Relaxed structures: HfTi2SiO8

In HfTi2SiO8, one Ti atom in 4 (site 2 of 2) was replaced by V, Fe or Bi. All runs used one cell of 24 atoms, in which the atoms and the lattice relaxed.

HfTi2SiO8 (Cmm2), relaxed in r2SCAN:
{"group": "Cmm2", "cell": {"a": 6.412, "b": 6.465, "c": 5.933}, "sites": [["Hf", "2a", 0, 0, 0.7459], ["O", "4d", 0.1994, 0, 0.0139], ["O", "4d", 0.2149, 0, 0.4864], ["O", "4e", 0, 0.3123, 0.2678], ["O", "4e", 0, 0.3195, 0.7267], ["Si", "2b", 0, 0.5, 0.4972], ["Ti", "2a", 0, 0, 0.2578], ["Ti", "2b", 0, 0.5, 0.0096]]}

HfTi2SiO8 (Cmm2), relaxed in r2SCAN+rVV10:
{"group": "Cmm2", "cell": {"a": 6.396, "b": 6.448, "c": 5.927}, "sites": [["Hf", "2a", 0, 0, 0.746], ["O", "4d", 0.1995, 0, 0.0139], ["O", "4d", 0.2153, 0, 0.4866], ["O", "4e", 0, 0.3119, 0.2677], ["O", "4e", 0, 0.3194, 0.7269], ["Si", "2b", 0, 0.5, 0.4969], ["Ti", "2a", 0, 0, 0.2578], ["Ti", "2b", 0, 0.5, 0.009]]}

V substituting for Ti (site 2 of 2) in HfTi2SiO8 (Cmm2), 1 in 4, spin-polarized, relaxed in r2SCAN:
24
Lattice="6.4011 0 0 0 -6.4371 0 -3.2006 3.2185 -5.9159" pbc="T T T"
Hf 3.201 -3.219 -4.372
Hf 0 0 -4.426
O 0 -2.058 -4.306
O 3.201 -1.16 -4.306
O 3.201 1.16 -4.306
O 0 2.058 -4.306
Si 0 -3.219 -2.919
O 1.803 -3.219 -2.888
O 4.598 -3.219 -2.888
O -1.383 0 -2.883
O 1.383 0 -2.883
Si 3.201 0 -2.948
O 3.201 -5.189 -1.587
O 0 -4.436 -1.58
O 0 -2.001 -1.58
O 3.201 -1.248 -1.587
V 3.201 -3.219 -1.529
Ti 0 0 -1.513
Ti 0 -3.219 -0.056
O 1.926 -3.219 -0.104
O 4.475 -3.219 -0.104
O 1.282 0 -0.079
O 5.12 0 -0.079
Ti 3.201 0 -0.016

V substituting for Ti (site 2 of 2) in HfTi2SiO8 (Cmm2), 1 in 4, spin-polarized, relaxed in PBEsol:
24
Lattice="6.4083 0 0 0 -6.434 0 -3.2041 3.217 -5.8898" pbc="T T T"
Hf 3.204 -3.217 -4.355
Hf 0 0 -4.416
O 0 -2.056 -4.287
O 3.204 -1.161 -4.29
O 3.204 1.161 -4.29
O 0 2.056 -4.287
Si 0 -3.217 -2.9
O 1.81 -3.217 -2.866
O 4.598 -3.217 -2.866
O -1.38 0 -2.873
O 1.38 0 -2.873
Si 3.204 0 -2.931
O 3.204 -5.187 -1.575
O 0 -4.438 -1.566
O 0 -1.996 -1.566
O 3.204 -1.247 -1.575
V 3.204 -3.217 -1.525
Ti 0 0 -1.504
Ti 0 -3.217 -0.051
O 1.927 -3.217 -0.118
O 4.482 -3.217 -0.118
O 1.286 0 -0.08
O 5.123 0 -0.08
Ti 3.204 0 -0.015

V substituting for Ti (site 2 of 2) in HfTi2SiO8 (Cmm2), 1 in 4, spin-polarized, relaxed in r2SCAN+rVV10:
24
Lattice="6.3859 0 0 0 -6.4202 0 -3.1929 3.2101 -5.9092" pbc="T T T"
Hf 3.193 -3.21 -4.368
Hf 0 0 -4.422
O 0 -2.052 -4.301
O 3.193 -1.158 -4.302
O 3.193 1.158 -4.302
O 0 2.052 -4.301
Si 0 -3.21 -2.913
O 1.797 -3.21 -2.885
O 4.589 -3.21 -2.885
O -1.382 0 -2.881
O 1.382 0 -2.881
Si 3.193 0 -2.943
O 3.193 -5.173 -1.585
O 0 -4.427 -1.578
O 0 -1.993 -1.578
O 3.193 -1.248 -1.585
V 3.193 -3.21 -1.528
Ti 0 0 -1.512
Ti 0 -3.21 -0.053
O 1.92 -3.21 -0.105
O 4.466 -3.21 -0.105
O 1.28 0 -0.079
O 5.106 0 -0.079
Ti 3.193 0 -0.013

V substituting for Ti (site 2 of 2) in HfTi2SiO8 (Cmm2), 1 in 4, spin-polarized, relaxed in HSE06:
24
Lattice="6.3778 0 0 0 -6.429 0 -3.1889 3.2145 -5.9085" pbc="T T T"
Hf 3.189 -3.214 -4.371
Hf 0 0 -4.418
O 0 -2.061 -4.304
O 3.189 -1.154 -4.305
O 3.189 1.154 -4.305
O 0 2.061 -4.304
Si 0 -3.214 -2.916
O 1.807 -3.214 -2.877
O 4.571 -3.214 -2.877
O -1.372 0 -2.872
O 1.372 0 -2.872
Si 3.189 0 -2.943
O 3.189 -5.185 -1.579
O 0 -4.428 -1.574
O 0 -2.001 -1.574
O 3.189 -1.244 -1.579
V 3.189 -3.214 -1.524
Ti 0 0 -1.513
Ti 0 -3.214 -0.063
O 1.921 -3.214 -0.108
O 4.457 -3.214 -0.108
O 1.276 0 -0.084
O 5.102 0 -0.084
Ti 3.189 0 -0.024

Fe substituting for Ti (site 2 of 2) in HfTi2SiO8 (Cmm2), 1 in 4, spin-polarized, relaxed in r2SCAN:
24
Lattice="6.4087 0 0 0 -6.5059 0 -3.2044 3.253 -5.8807" pbc="T T T"
Hf 3.204 -3.253 -4.354
Hf 0 0 -4.395
O 3.204 -1.169 -4.293
O 3.204 1.169 -4.293
O 0 -2.076 -4.235
O 0 2.076 -4.235
Si 0 -3.253 -2.911
O -1.373 0 -2.873
O 1.373 0 -2.873
Si 3.204 0 -2.927
O 1.858 -3.253 -2.814
O 4.551 -3.253 -2.814
O 3.204 -5.319 -1.576
O 0 -4.474 -1.567
O 0 -2.032 -1.567
O 3.204 -1.187 -1.576
Fe 3.204 -3.253 -1.506
Ti 0 0 -1.501
Ti 0 -3.253 -0.074
O 1.952 -3.253 -0.145
O 4.457 -3.253 -0.145
O 1.269 0 -0.068
Ti 3.204 0 -0.114
O 5.14 0 -0.068

Fe substituting for Ti (site 2 of 2) in HfTi2SiO8 (Cmm2), 1 in 4, spin-polarized, relaxed in PBEsol:
24
Lattice="6.4035 0 0 0 -6.4796 0 -3.2018 3.2398 -5.8611" pbc="T T T"
Hf 0 0 -4.398
Hf 3.202 -3.24 -4.331
O 3.202 -1.166 -4.282
O 3.202 1.166 -4.282
O 0 -2.067 -4.233
O 0 2.067 -4.233
Si 0 -3.24 -2.891
O -1.37 0 -2.866
O 1.37 0 -2.866
Si 3.202 0 -2.918
O 1.846 -3.24 -2.807
O 4.557 -3.24 -2.807
O 3.202 -5.285 -1.562
O 0 -4.463 -1.558
O 0 -2.017 -1.558
O 3.202 -1.194 -1.562
Fe 3.202 -3.24 -1.508
Ti 0 0 -1.493
O 1.945 -3.24 -0.158
O 4.458 -3.24 -0.158
Ti 0 -3.24 -0.068
O 1.27 0 -0.067
Ti 3.202 0 -0.079
O 5.133 0 -0.067

Fe substituting for Ti (site 2 of 2) in HfTi2SiO8 (Cmm2), 1 in 4, spin-polarized, relaxed in r2SCAN+rVV10:
24
Lattice="6.3913 0 0 0 -6.4861 0 -3.1957 3.2431 -5.8744" pbc="T T T"
Hf 3.196 -3.243 -4.35
Hf 0 0 -4.392
O 3.196 -1.167 -4.289
O 3.196 1.167 -4.289
O 0 -2.069 -4.232
O 0 2.069 -4.232
Si 0 -3.243 -2.906
O -1.372 0 -2.871
O 1.372 0 -2.871
Si 3.196 0 -2.921
O 1.85 -3.243 -2.812
O 4.541 -3.243 -2.812
O 3.196 -5.299 -1.574
O 0 -4.463 -1.565
O 0 -2.023 -1.565
O 3.196 -1.187 -1.574
Fe 3.196 -3.243 -1.506
Ti 0 0 -1.5
Ti 0 -3.243 -0.071
O 1.945 -3.243 -0.146
O 4.446 -3.243 -0.146
O 1.267 0 -0.068
Ti 3.196 0 -0.11
O 5.124 0 -0.068

Fe substituting for Ti (site 2 of 2) in HfTi2SiO8 (Cmm2), 1 in 4, spin-polarized, relaxed in HSE06:
24
Lattice="6.3931 0 0 0 -6.5022 0 -3.1966 3.2511 -5.8705" pbc="T T T"
Hf 0 0 -4.383
Hf 3.197 -3.251 -4.348
O 3.197 -1.163 -4.292
O 3.197 1.163 -4.292
O 0 -2.08 -4.231
O 0 2.08 -4.231
Si 0 -3.251 -2.906
O -1.363 0 -2.861
O 1.363 0 -2.861
Si 3.197 0 -2.921
O 1.863 -3.251 -2.803
O 4.53 -3.251 -2.803
O 3.197 -5.322 -1.571
O 0 -4.467 -1.56
O 0 -2.035 -1.56
O 3.197 -1.181 -1.571
Fe 3.197 -3.251 -1.5
Ti 0 0 -1.498
Ti 0 -3.251 -0.079
O 1.949 -3.251 -0.148
O 4.444 -3.251 -0.148
O 1.265 0 -0.074
Ti 3.197 0 -0.119
O 5.128 0 -0.074

Bi substituting for Ti (site 2 of 2) in HfTi2SiO8 (Cmm2), 1 in 4, spin-polarized, relaxed in r2SCAN:
24
Lattice="6.5115 0 0 0 -6.5623 0 -3.2558 3.2812 -6.0756" pbc="T T T"
Ti 0 -3.281 -6.047
O -1.383 0 -5.954
O 1.383 0 -5.954
Hf 3.256 -3.281 -4.588
O 0 -2.085 -4.498
O 0 2.085 -4.498
Hf 0 0 -4.44
O 3.256 -1.204 -4.341
O 3.256 1.204 -4.341
O 1.73 -3.281 -3.169
O 4.781 -3.281 -3.169
Si 0 -3.281 -3.07
Si 3.256 0 -3.057
O -1.368 0 -2.919
O 1.368 0 -2.919
O 3.256 -5.441 -1.625
O 0 -4.485 -1.636
Bi 3.256 -3.281 -1.57
O 0 -2.077 -1.636
O 3.256 -1.121 -1.625
Ti 0 0 -1.553
Ti 0 -3.281 -0.095
O 1.286 0 -0.102
O 5.226 0 -0.102

Bi substituting for Ti (site 2 of 2) in HfTi2SiO8 (Cmm2), 1 in 4, spin-polarized, relaxed in PBEsol:
24
Lattice="6.5143 0 0 0 -6.556 0 -3.2571 3.278 -6.0643" pbc="T T T"
Ti 0 -3.278 -6.029
O -1.387 0 -5.935
O 1.387 0 -5.935
Hf 3.257 -3.278 -4.587
O 0 -2.082 -4.492
O 0 2.082 -4.492
Hf 0 0 -4.43
O 3.257 -1.205 -4.341
O 3.257 1.205 -4.341
O 1.735 -3.278 -3.17
O 4.779 -3.278 -3.17
Si 0 -3.278 -3.058
Si 3.257 0 -3.055
O -1.367 0 -2.909
O 1.367 0 -2.909
O 3.257 -5.44 -1.617
O 0 -4.481 -1.63
Bi 3.257 -3.278 -1.565
O 0 -2.075 -1.63
O 3.257 -1.116 -1.617
Ti 0 0 -1.548
Ti 0 -3.278 -0.096
O 1.288 0 -0.108
O 5.227 0 -0.108

Bi substituting for Ti (site 2 of 2) in HfTi2SiO8 (Cmm2), 1 in 4, spin-polarized, relaxed in r2SCAN+rVV10:
24
Lattice="6.4948 0 0 0 -6.5431 0 -3.2474 3.2715 -6.0675" pbc="T T T"
Ti 0 -3.272 -6.038
O -1.378 0 -5.947
O 1.378 0 -5.947
Hf 3.247 -3.272 -4.583
O 0 -2.078 -4.49
O 0 2.078 -4.49
Hf 0 0 -4.433
O 3.247 -1.2 -4.34
O 3.247 1.2 -4.34
O 1.728 -3.272 -3.165
O 4.767 -3.272 -3.165
Si 0 -3.272 -3.062
Si 3.247 0 -3.052
O -1.37 0 -2.916
O 1.37 0 -2.916
O 3.247 -5.423 -1.622
O 0 -4.475 -1.634
Bi 3.247 -3.272 -1.569
O 0 -2.068 -1.634
O 3.247 -1.12 -1.622
Ti 0 0 -1.551
Ti 0 -3.272 -0.087
O 1.284 0 -0.104
O 5.211 0 -0.104
